Pb2Si2CGe3 (Cm)

Pb2Si2CGe3 was derived from Sn2Si2CGe3 (Cm; itself made from SiGe by substitution) by replacing Sn by Pb.

Method
Structure relaxed by r2SCAN in our DFT code. Relaxed separately: the hybrid HSE06 (our DFT code), PBEsol (our DFT code) and the machine-learned potential PET-OMAD-S.

Computing times, on virtual CPUs of a shared AMD EPYC server
Method | k-points | One run
r2SCAN (our DFT code) | 9×9×5 | 3 min on 1 CPU
PBEsol (our DFT code) | 9×9×5 | 2.2 min on 1 CPU
LAK (VASP) | 9×9×5 | not given
HSE06 (our DFT code) | 9×9×5 | 2 min on 8 CPUs
HISS (our DFT code) | 9×9×5 | 2.1 min on 8 CPUs
PET-OMAD-S | n/a | under 1 s on 1 CPU
One run is the wall time to compute the 8-atom cell from scratch, at fixed geometry with those k-points, plus any analysis of its bands, orbitals and charges, which differs between methods.

The formation energy's elemental references include diamond-cubic C. HSE06 tends to make a metal's bands too wide and its moments too large, so a GGA is often nearer to measurement. The density of states is a broadened average over interpolated bands, and can be 20% or more from the value at the Fermi level itself.

Structure
data_Pb2Si2CGe3
_symmetry_space_group_name_H-M 'Cm'
_symmetry_Int_Tables_number 8
_cell_length_a 13.346
_cell_length_b 3.979
_cell_length_c 6.967
_cell_angle_alpha 90
_cell_angle_beta 99
_cell_angle_gamma 90
loop_
_atom_site_label
_atom_site_fract_x
_atom_site_fract_y
_atom_site_fract_z
C1 0.6965 0 0.5273
Si1 0.9968 0 0.0131
Si2 0.7384 0 0.282
Ge1 0.9207 0 0.296
Ge2 0.4512 0 0.8308
Ge3 0.1795 0 0.0895
Pb1 0.5212 0 0.4946
Pb2 0.2458 0 0.7168

Properties
Property | r2SCAN | HSE06 | PBEsol | PET-OMAD-S
Formation energy (eV/atom) | 0.403 | 0.459 | 0.436 | 0.437
Volume per atom (Å³) | 22.84 | 22.66 | 22.66 | 22.64
Bulk modulus (GPa) | n/a | n/a | n/a | 62
Density of states within 0.4 eV of E_F (states/eV per atom) | 0.13 | 0.08 | 0.17 | n/a

It has no band gap in r2SCAN. It has none in HSE06 or HISS either.

Stability
At 0 K, r2SCAN finds no imaginary vibration at the zone centre. In r2SCAN it is unstable against its elements.